Computed properties of SrNiPtGe (P2/c)

SrNiPtGe was modelled from SrNi2Ge (R-3m) by making a 2 + 2 superlattice of Ni and Pt (11-20) planes (on the ordered crystal's own axes).

How was it computed?
r2SCAN: meta-GGA DFT (VASP), gave the structure
PBEsol: plane-wave DFT (GPAW), relaxed for itself
PET-OMat-S: machine-learned potential, relaxed for itself

Computing times, on virtual CPUs of a shared Intel Xeon server
Method | k-points | One run
r2SCAN (VASP) | 6×5×4 | not given
PBEsol (GPAW) | 6×5×4 | 5.5 min on 8 CPUs
PET-OMat-S | n/a | under 1 s on 1 CPU
One run is the wall time to compute the 16-atom cell from scratch, at fixed geometry with those k-points, plus any analysis of its bands, orbitals and charges, which differs between methods.

The properties listed below are for a state with no moment on Ni. The density of states is a broadened average over interpolated bands, and can be 20% or more from the value at the Fermi level itself.

What does the calculation predict?
Formation energy (eV/atom): r2SCAN gives −0.607, PBEsol gives −0.557, PET-OMat-S gives −0.575
Volume per atom (Å³): r2SCAN gives 20.78, PBEsol gives 20.40, PET-OMat-S gives 21.15
Bulk modulus (GPa): PET-OMat-S gives 70
Density of states within 0.4 eV of E_F (states/eV per atom): r2SCAN gives 0.49, PBEsol gives 0.51

It has no band gap in r2SCAN, and the states at the Fermi level are mainly Ni d and Pt d.

What is known of its stability?
At 0 K, PET-OMat-S finds no imaginary vibration in a supercell of 32 atoms.

Where are the atoms?
The crystal is monoclinic (P2/c). Its primitive cell in extended XYZ format, in Å:
16
Lattice="2.3126 -5.3819 0 -7.2864 -0.0475 0 0 0 -8.4561" pbc="T T T"
Pt -0.073 -3.25 -0.055
Pt -4.872 -0.583 -6.287
Pt -4.901 -2.18 -0.055
Pt -0.101 -4.847 -6.287
Ni 0.111 -3.384 -4.186
Ni -4.689 -0.717 -2.156
Ni -5.085 -2.045 -4.186
Ni -0.285 -4.713 -2.156
Ge -3.643 -0.024 -0.087
Ge -3.643 -0.024 -4.138
Ge 1.156 -2.691 -2.204
Ge 1.156 -2.691 -6.255
Sr 0 0 -8.408
Sr 0 0 -4.232
Sr -2.487 -2.715 -2.11
Sr -2.487 -2.715 -6.391